Relaxed structures: TiWCo4

A uniaxial stress strained TiWCo4 along [110]. Positive strain is tensile. The atoms and the rest of the lattice relaxed, so that the only stress is the imposed one.

TiWCo4 (F-43m), -1% uniaxial strain along [110], spin-polarized, relaxed in PBE (VASP):
{"group": "Imm2", "cell": {"a": 4.633, "b": 4.688, "c": 6.645}, "sites": [["Co", "4c", 0.2495, 0.5, 0.1252], ["Co", "4d", 0, 0.2506, 0.3746], ["Ti", "2a", 0, 0, 0.9994], ["W", "2b", 0, 0.5, 0.751]]}

TiWCo4 (F-43m), -2% uniaxial strain along [110], spin-polarized, relaxed in PBE (VASP):
{"group": "Imm2", "cell": {"a": 4.586, "b": 4.697, "c": 6.673}, "sites": [["Co", "4c", 0.2495, 0.5, 0.1252], ["Co", "4d", 0, 0.2506, 0.3745], ["Ti", "2a", 0, 0, 0.9988], ["W", "2b", 0, 0.5, 0.7517]]}

TiWCo4 (F-43m), -3% uniaxial strain along [110], spin-polarized, relaxed in PBE (VASP):
{"group": "Imm2", "cell": {"a": 4.54, "b": 4.708, "c": 6.702}, "sites": [["Co", "4c", 0.2495, 0.5, 0.1251], ["Co", "4d", 0, 0.2506, 0.3744], ["Ti", "2a", 0, 0, 0.9983], ["W", "2b", 0, 0.5, 0.7526]]}

TiWCo4 (F-43m), -3% uniaxial strain along [110], other dimensions held, spin-polarized, relaxed in PBE (VASP):
{"group": "Imm2", "cell": {"a": 4.54, "b": 4.68, "c": 6.619}, "sites": [["Co", "4c", 0.2494, 0.5, 0.1254], ["Co", "4d", 0, 0.2506, 0.3747], ["Ti", "2a", 0, 0, 0.9984], ["W", "2b", 0, 0.5, 0.7515]]}
